Li3AgF4 (R-3m)

The starting structure is that of LiF (Fm-3m), with 1/4 of the Li replaced by Ag in one ordered arrangement.

How was it computed?
We optimised the atoms and lattice with plane-wave PBEsol in VASP, keeping the symmetry. We then ran r2SCAN (GPAW) on the result. For comparison we relaxed it with the machine-learned potential SevenNet-l3i5+D3(BJ).

Computing times, on virtual CPUs of a shared server
Method | k-points | One run
PBEsol (VASP) | 11×11×11 | not given
r2SCAN (GPAW) | 11×11×11 | 25 min on 6 CPUs
SevenNet-l3i5+D3(BJ) | n/a | 1.1 s on 1 CPU
One run is the wall time to compute the 8-atom cell from scratch, at fixed geometry with those k-points, plus any analysis of its bands, orbitals and charges, which differs between methods.

A machine-learned potential finds that this structure, once disturbed, distorts and gains at least 15 meV per atom.

Where are the atoms?
The crystal is trigonal (R-3m). Its primitive cell in fractional coordinates:
a, b, c = 10.564, 10.564, 10.564 Å; α, β, γ = 15.68°, 15.68°, 15.68°
Li 0.7598 0.7598 0.7598
Li 0.2402 0.2402 0.2402
Li 0.5 0.5 0.5
F 0.3913 0.3913 0.3913
F 0.6087 0.6087 0.6087
F 0.87 0.87 0.87
F 0.13 0.13 0.13
Ag 0 0 0

Li has 6 F at 2.00 to 2.03 Å; Ag has 6 F at 2.46 Å.

What is known of its stability?
At 0 K, SevenNet-l3i5+D3(BJ) finds no imaginary vibration at the zone centre.

What does the calculation predict?
Property | Method and value
Band gap (eV) | PBEsol gives 2.16, r2SCAN gives 2.71
Formation energy (eV/atom) | PBEsol gives −2.445, SevenNet-l3i5+D3(BJ) gives −2.526
Volume per atom (Å³) | PBEsol gives 9.38, SevenNet-l3i5+D3(BJ) gives 9.59
Bulk modulus (GPa) | SevenNet-l3i5+D3(BJ) gives 75
Harmonic-mean electron mass (m_e) | PBEsol gives 1.447

In PBEsol the gap is indirect; the valence edge is mainly Ag d; the conduction edge is mainly Ag s and F p.